Crystal record: Ta2WN3 (Cm)

This crystal was derived from Ta2NbN3 (Cm; itself made from TaN by substitution) by replacing Nb by W.

Method
We optimised the atoms and lattice with plane-wave r2SCAN, keeping the symmetry. For comparison we relaxed it with the hybrid HSE06.

Computing times, on virtual CPUs of a shared AMD EPYC server
Method | k-points | One run
r2SCAN | 13×13×6 | 1.9 min on 1 CPU
r2SCAN+SOC | 13×13×6 | 2.7 min on 2 CPUs
HSE06 | 11×11×5 | 1.8 min on 4 CPUs
One run is the wall time to compute the 6-atom cell from scratch, at fixed geometry with those k-points, plus any analysis of its bands, orbitals and charges, which differs between methods.

The plasma energy is the unscreened one, from the bands' slopes on the Fermi surface, which was sampled on a fine grid of its own, and not on the k-mesh. It is not the plasmon's energy, which is shifted by transitions between bands. Among metals that have been measured, Drude fits to optical data mostly come within 10% of such values for simple and noble metals. They are up to about 40% lower for transition metals and their compounds, and lower still for strongly correlated ones. The mean over directions is a root mean square. Spin-orbit coupling can matter with Ta and W: in tests on metals with 5d elements, it lowered the plasma energy by 5% typically and 17% at most. The resistivity is only the part that phonons cause in a perfect, ordered crystal, by the Boltzmann equation with harmonic phonons and no thermal expansion. In tests, half of 74 compounds measured 1.1 to 2 times r2SCAN's value, or 1.2 to 2.1 times PBEsol's, in part from their defects. A quarter measured more, carbides often several times as much, and a few about a third less than was computed. Spin-orbit coupling is left out, and can matter with Ta or W: in tests with Ta, W, Re, Ir and Pt, leaving it out put the resistivity 4 to 36% low. The mean over directions is the inverse of the mean conductivity, and is near a polycrystal's value. HSE06 tends to make a metal's bands too wide and its moments too large, so a GGA is often nearer to measurement.

Structure
The crystal is monoclinic (Cm). Its primitive cell in JSON:
{"lattice_angstrom": [[3.8226, -1.458, 0.0084], [3.8226, 1.458, 0.0084], [-1.1759, 0.0, 5.6821]], "species": ["N", "N", "N", "W", "Ta", "Ta"], "fractional": [[0.4451, 0.4451, 0.1116], [0.7763, 0.7763, 0.4433], [0.1113, 0.1113, 0.7782], [0.8342, 0.8342, 0.8338], [0.1674, 0.1674, 0.1638], [0.499, 0.499, 0.5028]]}

Properties
Formation energy (eV/atom): r2SCAN gives −0.951, HSE06 gives −0.874
Volume per atom (Å³): r2SCAN gives 10.56, HSE06 gives 10.45
Resistivity from phonons at 300 K (mean over directions), in μΩ cm: r2SCAN gives 37.8
Drude plasma energy (mean over directions), in eV: r2SCAN gives 4.35

It has no band gap in r2SCAN, and the states at the Fermi level are mainly Ta d and W d. It has none in HSE06 either.

Stability
At 0 K, r2SCAN finds no imaginary vibration in a supercell of 300 atoms.